Computed properties of CGe2Pb4Si (I-42m)

CGe2Pb4Si was built from SnGe2Si5 (I-42m; itself made from Si by substitution) by replacing Sn by C, then replacing 80% of the Si by Pb in an ordered pattern.

r2SCAN: meta-GGA DFT (our DFT code), gave the structure
HSE06: hybrid DFT (our DFT code), relaxed for itself
PBEsol: plane-wave DFT (our DFT code), relaxed for itself
PET-MAD-S 1.6: machine-learned potential, relaxed for itself

Computing times, on virtual CPUs of a shared AMD EPYC server
Method | k-points | One run
r2SCAN (our DFT code) | 9×9×9 | 2 min on 1 CPU
PBEsol (our DFT code) | 9×9×9 | 89 s on 1 CPU
TPSS (VASP) | 9×9×9 | not given
HLE17 (VASP) | 9×9×9 | not given
HSE06 (our DFT code) | 9×9×9 | 67 s on 16 CPUs
PET-MAD-S 1.6 | n/a | under 1 s on 1 CPU
One run is the wall time to compute the 8-atom cell from scratch, at fixed geometry with those k-points, plus any analysis of its bands, orbitals and charges, which differs between methods.

The formation energy's elemental references include diamond-cubic C. HSE06 tends to make a metal's bands too wide and its moments too large, so a GGA is often nearer to measurement. The density of states is a broadened average over interpolated bands, and can be 20% or more from the value at the Fermi level itself.

Method | Formation energy (eV/atom) | Volume per atom (Å³) | Bulk modulus (GPa) | Density of states within 0.4 eV of E_F (states/eV per atom)
r2SCAN | 0.621 | 27.73 | n/a | 0.16
HSE06 | 0.694 | 27.38 | n/a | 0.11
PBEsol | 0.683 | 27.39 | n/a | 0.19
PET-MAD-S 1.6 | 0.640 | 27.80 | 52 | n/a

It has no band gap in r2SCAN. It has none in HSE06 either.

At 0 K, r2SCAN finds no imaginary vibration at the zone centre. In r2SCAN it is unstable against its elements.

The crystal is tetragonal (I-42m). Its primitive cell in POSCAR format:
CGe2Pb4Si
1.0
0 6.0339 -4.2874
0 6.0339 4.2874
4.2874 -6.0339 0
Pb Si Ge C
4 1 2 1
Direct
0.8365 0.3911 0
0.3911 0.8365 0
0.6089 0.6089 0.4453
0.1635 0.1635 0.5547
0 0 0
0.25 0.75 0.5
0.75 0.25 0.5
0.5 0.5 0